Relaxed structures: K2TiF6

One point defect at a time was put into K2TiF6: K vacancy; F interstitial; Ti interstitial. The perfect cell has 27 atoms. Its lattice was held, and the atoms relaxed.

K2TiF6 (P-3), relaxed in PBE (GPAW):
{"group": "P-3", "cell": {"a": 5.815, "c": 4.771}, "sites": [["F", "6g", 0.1558, 0.844, 0.778], ["K", "2d", "1/3", "2/3", 0.3046], ["Ti", "1a", 0, 0, 0]]}

A neutral K vacancy in K2TiF6 (P-3), 27-atom cell, spin-polarized, relaxed in PBE (GPAW):
{"group": "R3", "cell": {"a": 10.073, "c": 14.313}, "sites": [["F", "9b", 0.0007, 0.5123, 0.9277], ["F", "9b", 0.0109, 0.8305, 0.0729], ["F", "9b", 0.0122, 0.8246, 0.7432], ["F", "9b", 0.1524, 0.6687, 0.0715], ["F", "9b", 0.1555, 0.8194, 0.9229], ["F", "9b", 0.1673, 0.8181, 0.5916], ["K", "3a", 0, 0, 0.2302], ["K", "3a", 0, 0, 0.8937], ["K", "9b", 0.0008, 0.3111, 0.4429], ["Ti", "9b", 0.0016, 0.6606, 0.3312]]}

A neutral F interstitial in K2TiF6 (P-3), 27-atom cell, spin-polarized, relaxed in PBE (GPAW):
28
Lattice="-5.8154 0 -4.7711 2.9077 5.0363 -4.7711 2.9077 -5.0363 -4.7711" pbc="T T T"
F 0.445 -1.244 -11.031
F -1.419 0.734 -10.57
F 1.34 0.938 -10.498
F -1.016 -1.734 -9.553
Ti -0.029 0.005 -9.539
F -1.453 4.296 -8.629
F 1.31 -0.84 -8.519
F 4.46 -0.796 -8.528
F 0.066 1.632 -8.536
F -2.917 -3.52 -8.428
F -1.347 -0.266 -8.052
K 2.924 1.684 -8.131
K -2.969 1.802 -8.085
K 0.003 -3.532 -7.935
K 2.718 -1.65 -6.371
K -2.929 -1.644 -6.204
K 0.123 3.269 -6.183
F -4.537 0.823 -5.932
F 1.3 0.778 -5.867
F 1.515 -4.21 -5.812
F -0.06 -1.546 -5.804
F 2.897 3.47 -5.848
F -1.424 0.851 -5.642
Ti -0.004 0.006 -4.723
F 1.402 -0.795 -3.743
F 0.079 1.577 -3.667
F -1.3 -0.793 -3.605
Ti 0.008 0.027 -0.035

A neutral Ti interstitial in K2TiF6 (P-3), 27-atom cell, spin-polarized, relaxed in PBE (GPAW):
{"group": "R-3", "cell": {"a": 10.073, "c": 14.313}, "sites": [["F", "18f", 0.0027, 0.8358, 0.2644], ["F", "18f", 0.0031, 0.1587, 0.0755], ["F", "18f", 0.005, 0.836, 0.5811], ["K", "18f", 0.0035, 0.3514, 0.5709], ["Ti", "3a", 0, 0, 0], ["Ti", "3b", 0, 0, 0.5], ["Ti", "6c", 0, 0, 0.328]]}
